Relaxed structures: Cd4Zn4Se3Te5

In Cd4Zn4Se3Te5, a fraction x of the Zn atoms was replaced by Mg. Every composition used one cell of 16 atoms with 4 of these sites, and the atoms and the lattice relaxed.

Cd4MgZn3Se3Te5 (Pm), relaxed in PBEsol (VASP):
{"group": "Pm", "cell": {"a": 7.564, "b": 4.351, "c": 14.449, "beta": 100.02}, "sites": [["Cd", "1a", 0.1193, 0, 0.3824], ["Cd", "1a", 0.3895, 0, 0.123], ["Cd", "1b", 0.1077, 0.5, 0.8645], ["Cd", "1b", 0.3671, 0.5, 0.6213], ["Mg", "1a", 0.6528, 0, 0.8828], ["Se", "1a", 0.1721, 0, 0.568], ["Se", "1a", 0.706, 0, 0.0654], ["Se", "1a", 0.9283, 0, 0.7992], ["Te", "1a", 0.449, 0, 0.3207], ["Te", "1b", 0.168, 0.5, 0.0608], ["Te", "1b", 0.4472, 0.5, 0.8171], ["Te", "1b", 0.7033, 0.5, 0.5627], ["Te", "1b", 0.9179, 0.5, 0.3053], ["Zn", "1a", 0.8836, 0, 0.6262], ["Zn", "1b", 0.6282, 0.5, 0.3791], ["Zn", "1b", 0.8598, 0.5, 0.1214]]}

Cd4Mg2Zn2Se3Te5 (Pm), relaxed in PBEsol (VASP):
{"group": "Pm", "cell": {"a": 7.599, "b": 4.388, "c": 14.583, "beta": 100.0}, "sites": [["Cd", "1a", 0.113, 0, 0.383], ["Cd", "1a", 0.3886, 0, 0.1187], ["Cd", "1b", 0.1104, 0.5, 0.8647], ["Cd", "1b", 0.3653, 0.5, 0.6227], ["Mg", "1a", 0.6533, 0, 0.8824], ["Mg", "1b", 0.625, 0.5, 0.3808], ["Se", "1a", 0.1719, 0, 0.5681], ["Se", "1a", 0.7072, 0, 0.0641], ["Se", "1a", 0.9328, 0, 0.8023], ["Te", "1a", 0.4325, 0, 0.3141], ["Te", "1b", 0.1693, 0.5, 0.0585], ["Te", "1b", 0.4487, 0.5, 0.8172], ["Te", "1b", 0.7083, 0.5, 0.5722], ["Te", "1b", 0.9234, 0.5, 0.3012], ["Zn", "1a", 0.8883, 0, 0.6312], ["Zn", "1b", 0.862, 0.5, 0.1187]]}

Cd4Mg3ZnSe3Te5 (Pm), relaxed in PBEsol (VASP):
{"group": "Pm", "cell": {"a": 7.635, "b": 4.43, "c": 14.666, "beta": 99.96}, "sites": [["Cd", "1a", 0.1237, 0, 0.3838], ["Cd", "1a", 0.3891, 0, 0.1175], ["Cd", "1b", 0.1098, 0.5, 0.8687], ["Cd", "1b", 0.3688, 0.5, 0.6255], ["Mg", "1a", 0.8934, 0, 0.637], ["Mg", "1b", 0.6289, 0.5, 0.3791], ["Mg", "1b", 0.8479, 0.5, 0.1124], ["Se", "1a", 0.1849, 0, 0.5686], ["Se", "1a", 0.6911, 0, 0.0494], ["Se", "1a", 0.9218, 0, 0.815], ["Te", "1a", 0.44, 0, 0.3119], ["Te", "1b", 0.1794, 0.5, 0.0603], ["Te", "1b", 0.4531, 0.5, 0.82], ["Te", "1b", 0.699, 0.5, 0.5685], ["Te", "1b", 0.9329, 0.5, 0.3055], ["Zn", "1a", 0.6362, 0, 0.8768]]}

Cd4Mg4Se3Te5 (Pm), relaxed in PBEsol (VASP):
{"group": "Pm", "cell": {"a": 7.683, "b": 4.463, "c": 14.775, "beta": 100.19}, "sites": [["Cd", "1a", 0.1242, 0, 0.383], ["Cd", "1a", 0.3843, 0, 0.119], ["Cd", "1b", 0.1105, 0.5, 0.8683], ["Cd", "1b", 0.3667, 0.5, 0.6217], ["Mg", "1a", 0.6422, 0, 0.879], ["Mg", "1a", 0.8956, 0, 0.6339], ["Mg", "1b", 0.6274, 0.5, 0.3793], ["Mg", "1b", 0.8502, 0.5, 0.1174], ["Se", "1a", 0.1853, 0, 0.566], ["Se", "1a", 0.6922, 0, 0.0582], ["Se", "1a", 0.9319, 0, 0.811], ["Te", "1a", 0.4394, 0, 0.3124], ["Te", "1b", 0.1766, 0.5, 0.0597], ["Te", "1b", 0.4416, 0.5, 0.8145], ["Te", "1b", 0.6987, 0.5, 0.5682], ["Te", "1b", 0.9332, 0.5, 0.3086]]}
